Crystal record: MgNi6O8 (P-1)

The starting structure is that of Cu6CdO8 (Fm-3m), with Cu replaced by Ni, and Cd replaced by Mg.

Method
VASP relaxed the atoms and the lattice in PBE+U, with PBE PAW potentials (O, Mg, Ni_pv), a 520 eV cutoff, Gaussian smearing of 0.05 eV, U = 6.2 eV on Ni d and 5×5×5 k-points along the computed cell's own vectors. r2SCAN was run once at that geometry, with no U, from the same starting spins. The spins are collinear and spin–orbit coupling is left out, so no moment has an orbital part. An atom's moment is the part within a sphere round it, so the atoms' moments needn't add up to the cell's. In a test, such moments on V to Ni lay typically 0.2 to 0.4 μB from measured ordered moments. In a test, a search of spin orders like the one below ended with antiparallel spins for three in four known antiferromagnets, and with parallel ones for seven in eight ferromagnets.

Computing times, on virtual CPUs of a shared Intel Xeon server
Method | k-points | Work | Runs | Total CPU time
PBE+U (VASP) | 5×5×5 | 1 cell of 15 atoms, relaxed | 27 | 32 h
r2SCAN (VASP) | 5×5×5 | 1 cell of 15 atoms, fixed geometry | 1 | 4 h
A total includes any relaxation, mostly from another method's geometry, and further runs for band edges, spin states, other properties or references, whose cells and meshes can differ.

The relaxed crystal lies within 0.1 Å of the higher symmetry C2/m. In a test of crystals so near a higher symmetry, about one in twenty had stopped over 1 meV per atom short of its minimum. In a metal, r2SCAN tends to overstate moments. The PBE+U formation energy is against the pure elements, each relaxed by the same method but with no U on Ni. It includes the fitted corrections of Wang et al. (2021) that the Materials Project uses: −0.687 eV for each O and −2.541 eV for each Ni. In a test on known compounds, such values lay typically 0.05 eV per atom from measured enthalpies, and over 0.18 in one case of ten. It doesn't show whether the crystal is stable against other compounds.

Structure
The crystal is triclinic, P-1 (No. 2), with a = 6.473 Å, b = 6.498 Å, c = 6.507 Å, α = 60.1°, β = 60.2°, γ = 89.6°. These and the sites are of the conventional cell, and the computed one has 15 atoms.

Element | Site | Position | Spin moment in PBE+U (μB) | Spin moment in r2SCAN (μB)
O | 2i | 0.3515, 0.6282, 0.2881 | −0.02 | −0.03
O | 2i | 0.6560, 0.3680, 0.2626 | −0.01 | −0.03
O | 2i | 0.3586, 0.0853, 0.2784 | −0.01 | −0.03
O | 2i | 0.0699, 0.3621, 0.2797 | −0.09 | −0.02
Mg | 1e | 1/2, 1/2, 0 | 0.00 | 0.00
Ni | 1b | 0, 0, 1/2 | 1.66 | 0.57
Ni | 1f | 1/2, 0, 1/2 | 1.72 | 0.36
Ni | 1c | 0, 1/2, 0 | 1.31 | 0.12
Ni | 1h | 1/2, 1/2, 1/2 | 1.71 | 0.59
Ni | 1g | 0, 1/2, 1/2 | 1.54 | 0.27
Ni | 1d | 1/2, 0, 0 | −1.72 | 0.28

Results
Property | Method and value
Net spin moment of the 15-atom cell | PBE+U gives 6.00 μB, r2SCAN gives 2.00 μB
Formation energy | PBE+U gives −1.105 eV/atom
Volume | PBE+U gives 13.01 Å³ per atom

In PBE+U the state given has antiparallel spins that don't cancel, and no gap or one of under 0.1 eV. Its spins started with sizes of 3 μB on Ni. The crystal was first relaxed from a start with parallel spins, and two other patterns of signs were then tried at that geometry. The lower lay 105 meV per atom of Ni below the first state, so it was relaxed in its turn and was taken further. The first had parallel spins, with a net moment of 9.04 μB for this cell. An order that wasn't tried may lie lower. While the symmetry was kept, the lowest of these states had partly filled d levels and no gap. So it was relaxed again with no symmetry, which lets the d orbitals fill otherwise. That lowered it by 17 meV per atom, and gave the structure and values here. The orders weren't compared again. Any distortions of under 0.02 Å were then averaged out. The crystal started in the space group Fm-3m and ended in P-1. That change may belong to this one state at 0 K, and need not be seen in a sample. r2SCAN reached another spin state than PBE+U did.